Monoclinic Co3Pt2Cu from first principles

The starting structure is that of Co (Fm-3m), with 1/3 of the Co replaced by Pt and 1/6 of the Co replaced by Cu in one ordered arrangement.

The geometry is from r2SCAN (VASP, 500 eV cutoff) under symmetry constraints. Single-point runs followed with optPBE-vdW (VASP). Values from PBEsol (VASP) and the machine-learned potential MACE-MPA-0 follow a separate relaxation.

Computing times, on virtual CPUs of a shared Intel Xeon server
Method | k-points | One run
r2SCAN (VASP) | 16×16×6 | not given
r2SCAN (GPAW) | 16×16×6 | 58 min on 8 CPUs
PBEsol (VASP) | 16×16×6 | not given
optPBE-vdW (VASP) | 16×16×6 | not given
MACE-MPA-0 | n/a | under 1 s on 1 CPU
PBEsol+DMFT (w2dynamics) | 14×14×14 | not given
One run is the wall time to compute the 6-atom cell from scratch, at fixed geometry with those k-points, plus any analysis of its bands, orbitals and charges, which differs between methods. DMFT's k-points and times are for primitive cells, which can have fewer atoms, and one run covers its bands and all the iterations of its loop.

r2SCAN tends to overstate a metal's moments. optPBE-vdW is a nonlocal van der Waals functional whose exchange was fitted to molecular dimers. The density of states is a broadened average over interpolated bands, and can be 20% or more from the value at the Fermi level itself. The spins were started parallel, and another order may lie lower.

data_Co3Pt2Cu
_symmetry_space_group_name_H-M 'C2/m'
_symmetry_Int_Tables_number 12
_cell_length_a 8.46
_cell_length_b 2.671
_cell_length_c 7.325
_cell_angle_alpha 90
_cell_angle_beta 113.1
_cell_angle_gamma 90
loop_
_atom_site_label
_atom_site_fract_x
_atom_site_fract_y
_atom_site_fract_z
Co1 0.328 0 0.6418
Co2 0 0 0.5
Cu1 0 0 0
Pt1 0.3354 0 0.1803

Property | Method and value
Formation energy (eV/atom) | r2SCAN gives −0.082, PBEsol gives −0.041, MACE-MPA-0 gives −0.057
Spin moment per atom (μB) | r2SCAN gives 1.05, PBEsol gives 0.95, optPBE-vdW gives 0.95
Volume per atom (Å³) | r2SCAN gives 12.69, PBEsol gives 12.33, MACE-MPA-0 gives 12.99
Bulk modulus (GPa) | MACE-MPA-0 gives 204
Density of states at E_F (states/eV per atom) | r2SCAN gives 0.65, PBEsol gives 0.84, optPBE-vdW gives 0.86

It has no band gap in r2SCAN, and the states at the Fermi level are mainly Co d and Pt d. Dynamical mean-field theory (PBEsol+DMFT in w2dynamics; U = 7.3 eV and J = 0.88 eV on Co d) describes the paramagnet at 600 K. Such results depend on U and J. The paramagnet is a metal whose quasiparticles are damped, so its mass enhancement is rough. It has a mass enhancement of 3.1 and unscreened d moments of up to 1.4 μB.

At 0 K, MACE-MPA-0 finds no imaginary vibration in a supercell of 24 atoms.